Relaxed structures: KNa4CuO2Se

A uniaxial stress strained KNa4CuO2Se along [001]. Positive strain is tensile. Indices refer to the conventional cell of the ordered crystal (P4/mmm). The atoms and the rest of the lattice relaxed, so that the only stress is the imposed one.

KNa4CuO2Se (P4/mmm), relaxed in N12 (VASP):
{"group": "P4/mmm", "cell": {"a": 4.61, "c": 8.756}, "sites": [["Cu", "1b", 0, 0, 0.5], ["K", "1a", 0, 0, 0], ["Na", "4i", 0, 0.5, 0.2528], ["O", "2g", 0, 0, 0.2949], ["Se", "1c", 0.5, 0.5, 0]]}

KNa4CuO2Se (P4/mmm), relaxed in r2SCAN+rVV10 (our DFT code):
{"group": "P4/mmm", "cell": {"a": 4.6, "c": 8.678}, "sites": [["Cu", "1b", 0, 0, 0.5], ["K", "1a", 0, 0, 0], ["Na", "4i", 0, 0.5, 0.2539], ["O", "2g", 0, 0, 0.2951], ["Se", "1c", 0.5, 0.5, 0]]}

KNa4CuO2Se (P4/mmm), relaxed in LDA (CP2K):
{"group": "P4/mmm", "cell": {"a": 4.543, "c": 8.523}, "sites": [["Cu", "1b", 0, 0, 0.5], ["K", "1a", 0, 0, 0], ["Na", "4i", 0, 0.5, 0.2546], ["O", "2g", 0, 0, 0.2924], ["Se", "1c", 0.5, 0.5, 0]]}

KNa4CuO2Se (P4/mmm), -3% uniaxial strain along [001], relaxed in r2SCAN (our DFT code):
{"group": "P4/mmm", "cell": {"a": 4.652, "c": 8.451}, "sites": [["Cu", "1b", 0, 0, 0.5], ["K", "1a", 0, 0, 0], ["Na", "4i", 0, 0.5, 0.2531], ["O", "2g", 0, 0, 0.2915], ["Se", "1c", 0.5, 0.5, 0]]}

KNa4CuO2Se (P4/mmm), -3% uniaxial strain along [001], relaxed in PBEsol (our DFT code):
{"group": "P4/mmm", "cell": {"a": 4.651, "c": 8.421}, "sites": [["Cu", "1b", 0, 0, 0.5], ["K", "1a", 0, 0, 0], ["Na", "4i", 0, 0.5, 0.2536], ["O", "2g", 0, 0, 0.2908], ["Se", "1c", 0.5, 0.5, 0]]}

KNa4CuO2Se (P4/mmm), -3% uniaxial strain along [001], relaxed in N12 (VASP):
{"group": "P4/mmm", "cell": {"a": 4.642, "c": 8.492}, "sites": [["Cu", "1b", 0, 0, 0.5], ["K", "1a", 0, 0, 0], ["Na", "4i", 0, 0.5, 0.252], ["O", "2g", 0, 0, 0.2911], ["Se", "1c", 0.5, 0.5, 0]]}

KNa4CuO2Se (P4/mmm), -3% uniaxial strain along [001], relaxed in r2SCAN+rVV10 (our DFT code):
{"group": "P4/mmm", "cell": {"a": 4.629, "c": 8.418}, "sites": [["Cu", "1b", 0, 0, 0.5], ["K", "1a", 0, 0, 0], ["Na", "4i", 0, 0.5, 0.2531], ["O", "2g", 0, 0, 0.2911], ["Se", "1c", 0.5, 0.5, 0]]}

KNa4CuO2Se (P4/mmm), -3% uniaxial strain along [001], relaxed in LDA (CP2K):
{"group": "P4/mmm", "cell": {"a": 4.572, "c": 8.268}, "sites": [["Cu", "1b", 0, 0, 0.5], ["K", "1a", 0, 0, 0], ["Na", "4i", 0, 0.5, 0.2531], ["O", "2g", 0, 0, 0.2882], ["Se", "1c", 0.5, 0.5, 0]]}

KNa4CuO2Se (P4/mmm), -1.5% uniaxial strain along [001], relaxed in r2SCAN (our DFT code):
{"group": "P4/mmm", "cell": {"a": 4.637, "c": 8.581}, "sites": [["Cu", "1b", 0, 0, 0.5], ["K", "1a", 0, 0, 0], ["Na", "4i", 0, 0.5, 0.2535], ["O", "2g", 0, 0, 0.2935], ["Se", "1c", 0.5, 0.5, 0]]}

KNa4CuO2Se (P4/mmm), -1.5% uniaxial strain along [001], relaxed in PBEsol (our DFT code):
{"group": "P4/mmm", "cell": {"a": 4.636, "c": 8.551}, "sites": [["Cu", "1b", 0, 0, 0.5], ["K", "1a", 0, 0, 0], ["Na", "4i", 0, 0.5, 0.2541], ["O", "2g", 0, 0, 0.2929], ["Se", "1c", 0.5, 0.5, 0]]}

KNa4CuO2Se (P4/mmm), -1.5% uniaxial strain along [001], relaxed in N12 (VASP):
{"group": "P4/mmm", "cell": {"a": 4.626, "c": 8.623}, "sites": [["Cu", "1b", 0, 0, 0.5], ["K", "1a", 0, 0, 0], ["Na", "4i", 0, 0.5, 0.2524], ["O", "2g", 0, 0, 0.2933], ["Se", "1c", 0.5, 0.5, 0]]}

KNa4CuO2Se (P4/mmm), -1.5% uniaxial strain along [001], relaxed in r2SCAN+rVV10 (our DFT code):
{"group": "P4/mmm", "cell": {"a": 4.614, "c": 8.548}, "sites": [["Cu", "1b", 0, 0, 0.5], ["K", "1a", 0, 0, 0], ["Na", "4i", 0, 0.5, 0.2534], ["O", "2g", 0, 0, 0.2931], ["Se", "1c", 0.5, 0.5, 0]]}

KNa4CuO2Se (P4/mmm), -1.5% uniaxial strain along [001], relaxed in LDA (CP2K):
{"group": "P4/mmm", "cell": {"a": 4.557, "c": 8.396}, "sites": [["Cu", "1b", 0, 0, 0.5], ["K", "1a", 0, 0, 0], ["Na", "4i", 0, 0.5, 0.2542], ["O", "2g", 0, 0, 0.2903], ["Se", "1c", 0.5, 0.5, 0]]}

KNa4CuO2Se (P4/mmm), +1.5% uniaxial strain along [001], relaxed in r2SCAN (our DFT code):
{"group": "P4/mmm", "cell": {"a": 4.609, "c": 8.843}, "sites": [["Cu", "1b", 0, 0, 0.5], ["K", "1a", 0, 0, 0], ["Na", "4i", 0, 0.5, 0.2547], ["O", "2g", 0, 0, 0.2978], ["Se", "1c", 0.5, 0.5, 0]]}

KNa4CuO2Se (P4/mmm), +1.5% uniaxial strain along [001], relaxed in PBEsol (our DFT code):
{"group": "P4/mmm", "cell": {"a": 4.605, "c": 8.812}, "sites": [["Cu", "1b", 0, 0, 0.5], ["K", "1a", 0, 0, 0], ["Na", "4i", 0, 0.5, 0.2553], ["O", "2g", 0, 0, 0.2973], ["Se", "1c", 0.5, 0.5, 0]]}

KNa4CuO2Se (P4/mmm), +1.5% uniaxial strain along [001], relaxed in N12 (VASP):
{"group": "P4/mmm", "cell": {"a": 4.596, "c": 8.886}, "sites": [["Cu", "1b", 0, 0, 0.5], ["K", "1a", 0, 0, 0], ["Na", "4i", 0, 0.5, 0.2537], ["O", "2g", 0, 0, 0.2973], ["Se", "1c", 0.5, 0.5, 0]]}

KNa4CuO2Se (P4/mmm), +1.5% uniaxial strain along [001], relaxed in r2SCAN+rVV10 (our DFT code):
{"group": "P4/mmm", "cell": {"a": 4.586, "c": 8.809}, "sites": [["Cu", "1b", 0, 0, 0.5], ["K", "1a", 0, 0, 0], ["Na", "4i", 0, 0.5, 0.2545], ["O", "2g", 0, 0, 0.2973], ["Se", "1c", 0.5, 0.5, 0]]}

KNa4CuO2Se (P4/mmm), +1.5% uniaxial strain along [001], relaxed in LDA (CP2K):
{"group": "P4/mmm", "cell": {"a": 4.529, "c": 8.652}, "sites": [["Cu", "1b", 0, 0, 0.5], ["K", "1a", 0, 0, 0], ["Na", "4i", 0, 0.5, 0.2546], ["O", "2g", 0, 0, 0.2944], ["Se", "1c", 0.5, 0.5, 0]]}

KNa4CuO2Se (P4/mmm), +3% uniaxial strain along [001], relaxed in r2SCAN (our DFT code):
{"group": "P4/mmm", "cell": {"a": 4.595, "c": 8.973}, "sites": [["Cu", "1b", 0, 0, 0.5], ["K", "1a", 0, 0, 0], ["Na", "4i", 0, 0.5, 0.2555], ["O", "2g", 0, 0, 0.2999], ["Se", "1c", 0.5, 0.5, 0]]}

KNa4CuO2Se (P4/mmm), +3% uniaxial strain along [001], relaxed in PBEsol (our DFT code):
{"group": "P4/mmm", "cell": {"a": 4.591, "c": 8.942}, "sites": [["Cu", "1b", 0, 0, 0.5], ["K", "1a", 0, 0, 0], ["Na", "4i", 0, 0.5, 0.2561], ["O", "2g", 0, 0, 0.2995], ["Se", "1c", 0.5, 0.5, 0]]}

KNa4CuO2Se (P4/mmm), +3% uniaxial strain along [001], relaxed in N12 (VASP):
{"group": "P4/mmm", "cell": {"a": 4.581, "c": 9.017}, "sites": [["Cu", "1b", 0, 0, 0.5], ["K", "1a", 0, 0, 0], ["Na", "4i", 0, 0.5, 0.2547], ["O", "2g", 0, 0, 0.2998], ["Se", "1c", 0.5, 0.5, 0]]}

KNa4CuO2Se (P4/mmm), +3% uniaxial strain along [001], relaxed in r2SCAN+rVV10 (our DFT code):
{"group": "P4/mmm", "cell": {"a": 4.573, "c": 8.939}, "sites": [["Cu", "1b", 0, 0, 0.5], ["K", "1a", 0, 0, 0], ["Na", "4i", 0, 0.5, 0.2552], ["O", "2g", 0, 0, 0.2994], ["Se", "1c", 0.5, 0.5, 0]]}

KNa4CuO2Se (P4/mmm), +3% uniaxial strain along [001], other dimensions held, relaxed in r2SCAN (our DFT code):
{"group": "P4/mmm", "cell": {"a": 4.623, "c": 8.973}, "sites": [["Cu", "1b", 0, 0, 0.5], ["K", "1a", 0, 0, 0], ["Na", "4i", 0, 0.5, 0.2557], ["O", "2g", 0, 0, 0.2999], ["Se", "1c", 0.5, 0.5, 0]]}

KNa4CuO2Se (P4/mmm), +3% uniaxial strain along [001], other dimensions held, relaxed in PBEsol (our DFT code):
{"group": "P4/mmm", "cell": {"a": 4.62, "c": 8.942}, "sites": [["Cu", "1b", 0, 0, 0.5], ["K", "1a", 0, 0, 0], ["Na", "4i", 0, 0.5, 0.2563], ["O", "2g", 0, 0, 0.2995], ["Se", "1c", 0.5, 0.5, 0]]}

KNa4CuO2Se (P4/mmm), +3% uniaxial strain along [001], other dimensions held, relaxed in N12 (VASP):
{"group": "P4/mmm", "cell": {"a": 4.61, "c": 9.017}, "sites": [["Cu", "1b", 0, 0, 0.5], ["K", "1a", 0, 0, 0], ["Na", "4i", 0, 0.5, 0.2549], ["O", "2g", 0, 0, 0.2997], ["Se", "1c", 0.5, 0.5, 0]]}

KNa4CuO2Se (P4/mmm), +3% uniaxial strain along [001], other dimensions held, relaxed in r2SCAN+rVV10 (our DFT code):
{"group": "P4/mmm", "cell": {"a": 4.6, "c": 8.939}, "sites": [["Cu", "1b", 0, 0, 0.5], ["K", "1a", 0, 0, 0], ["Na", "4i", 0, 0.5, 0.2554], ["O", "2g", 0, 0, 0.2993], ["Se", "1c", 0.5, 0.5, 0]]}

KNa4CuO2Se (P4/mmm), +3% uniaxial strain along [001], other dimensions held, relaxed in LDA (CP2K):
{"group": "P4/mmm", "cell": {"a": 4.543, "c": 8.78}, "sites": [["Cu", "1b", 0, 0, 0.5], ["K", "1a", 0, 0, 0], ["Na", "4i", 0, 0.5, 0.2553], ["O", "2g", 0, 0, 0.2965], ["Se", "1c", 0.5, 0.5, 0]]}
